WTiNb2O8 (Pm)

WTiNb2O8 was built from WTiV2O8 (Pm; itself made from VO2 by substitution) by replacing V by Nb.

Method
The geometry is from PBEsol (VASP, 520 eV cutoff) under symmetry constraints. Values from the machine-learned potential PET-OMat-S follow a separate relaxation.

Computing times, on virtual CPUs of a shared server
Method | k-points | One run
PBEsol (VASP) | 7×12×4 | 2.6 min on 6 CPUs
PET-OMat-S | n/a | under 1 s on 1 CPU
One run is the wall time to compute the 12-atom cell from scratch, at fixed geometry with those k-points, plus any analysis of its bands, orbitals and charges, which differs between methods.

A machine-learned potential finds that this structure, once disturbed, distorts and gains at least 6 meV per atom. The density of states is a broadened average over interpolated bands, and can be 20% or more from the value at the Fermi level itself.

Structure
The crystal is monoclinic, Pm (No. 6), with a = 4.836 Å, b = 2.866 Å, c = 9.690 Å, β = 90.9°. Its sites are O 1a (0.717, 0, 0.151), 1a (0.296, 0, 0.358), 1b (0.805, 1/2, 0.399), 1b (0.226, 1/2, 0.110), 1a (0.702, 0, 0.640), 1a (0.283, 0, 0.850), 1b (0.778, 1/2, 0.894), 1b (0.191, 1/2, 0.596); Ti 1a (0.999, 0, 0.500); Nb 1a (0.001, 0, 0.001), 1b (0.495, 1/2, 0.744); W 1b (0.506, 1/2, 0.257).

Properties
Method | Formation energy (eV/atom) | Volume per atom (Å³) | Density of states within 0.4 eV of E_F (states/eV per atom)
PBEsol | −2.587 | 11.19 | 0.47
PET-OMat-S | n/a | 11.92 | n/a

It has no band gap in PBEsol, and the states at the Fermi level are mainly Nb d, W d and Ti d.

Stability
At 0 K, PET-OMat-S finds it unstable, with imaginary vibration at the zone centre (down to 193i cm⁻¹).